Computed properties of Mn2FeSSe2 (P3m1)

This crystal was built from Mn2NiSSe2 (P3m1; itself made from MnSe by substitution) by replacing Ni by Fe.

Structure relaxed by PBEsol in the program Quantum ESPRESSO. Also run on that structure: LDA (VASP).

Computing times, on virtual CPUs of a shared server
Method | k-points | One run
PBEsol (Quantum ESPRESSO) | 12×12×4 | 2.6 min on 8 CPUs
LDA (VASP) | 12×12×4 | not given
One run is the wall time to compute the 6-atom cell from scratch, at fixed geometry with those k-points, plus any analysis of its bands, orbitals and charges, which differs between methods.

The density of states is a broadened average over interpolated bands, and can be 20% or more from the value at the Fermi level itself. The formation energy's elemental references include antiferromagnetic fcc Mn and the S8 molecule. The spins were started parallel, and another order may lie lower.

Formation energy (eV/atom): PBEsol gives −0.251
Spin moment per atom (μB): PBEsol gives 1.65, LDA gives 1.54
Volume per atom (Å³): PBEsol gives 15.72
Density of states at E_F (states/eV per atom): PBEsol gives 0.63, LDA gives 0.84

It has no band gap in PBEsol, and the states at the Fermi level are mainly Mn d and Fe d. The machine-learned potential MACE-MPA-0 has no result, as it relaxes the parent to another structure.

The crystal is trigonal, P3m1 (No. 156), with a = 3.571 Å, c = 8.541 Å. Its sites are S 1a (0, 0, 0.521); Mn 1a (0, 0, 0.996), 1b (1/3, 2/3, 0.374); Fe 1c (2/3, 1/3, 0.614); Se 1b (1/3, 2/3, 0.818), 1c (2/3, 1/3, 0.176).